Computed properties of Hf3Ti3S2Se10 (Cm)

Hf3Ti3S2Se10 was derived from Zr3SSe5 (P31m; itself made from ZrSe2 by substitution) by replacing 50% of the Zr by Hf in an ordered pattern, then replacing Zr by Ti.

Structure relaxed by r2SCAN+D3(BJ) in the program VASP. Also run on that structure: the hybrid HSE06+D3(BJ) (VASP). Relaxed separately: rev-vdW-DF2 (VASP).

Computing times, on virtual CPUs of a shared Intel Xeon server
Method | k-points | One run
r2SCAN+D3(BJ) (VASP) | 6×6×6 | 7.3 min on 16 CPUs
rev-vdW-DF2 (VASP) | 6×6×6 | 5.6 min on 16 CPUs
HSE06+D3(BJ) (VASP) | 3×3×3 | 41 min on 16 CPUs
One run is the wall time to compute the 18-atom cell from scratch, at fixed geometry with those k-points, plus any analysis of its bands, orbitals and charges, which differs between methods.

The formation energy's elemental references include the S8 molecule. The density of states is a broadened average over interpolated bands, and can be 20% or more from the value at the Fermi level itself.

data_Hf3Ti3S2Se10
_symmetry_space_group_name_H-M 'Cm'
_symmetry_Int_Tables_number 8
_cell_length_a 13.687
_cell_length_b 10.888
_cell_length_c 6.284
_cell_angle_alpha 90
_cell_angle_beta 117.24
_cell_angle_gamma 90
loop_
_atom_site_label
_atom_site_fract_x
_atom_site_fract_y
_atom_site_fract_z
S1 0.8875 0 0.8981
S2 0.3845 0 0.375
Se1 0.1267 0.1677 0.9674
Se2 0.1245 0.3322 0.4478
Se3 0.3735 0.1668 0.8834
Se4 0.3704 0.3336 0.3612
Se5 0.6265 0 0.9694
Se6 0.1247 0 0.4526
Hf1 0.4971 0.1649 0.661
Ti1 0.4986 0.3357 0.1635
Hf2 0.997 0 0.6692
Ti2 0.4983 0 0.1671

Band gap (eV): r2SCAN+D3(BJ) gives 0.16, HSE06+D3(BJ) gives 0.57, rev-vdW-DF2 gives 0.00
Formation energy (eV/atom): r2SCAN+D3(BJ) gives −1.469, rev-vdW-DF2 gives −1.292
Volume per atom (Å³): r2SCAN+D3(BJ) gives 23.13, rev-vdW-DF2 gives 22.83
Density of states within 0.4 eV of E_F (states/eV per atom): rev-vdW-DF2 gives 0.28

The r2SCAN+D3(BJ) gap is so narrow that the bands may be crossed or inverted.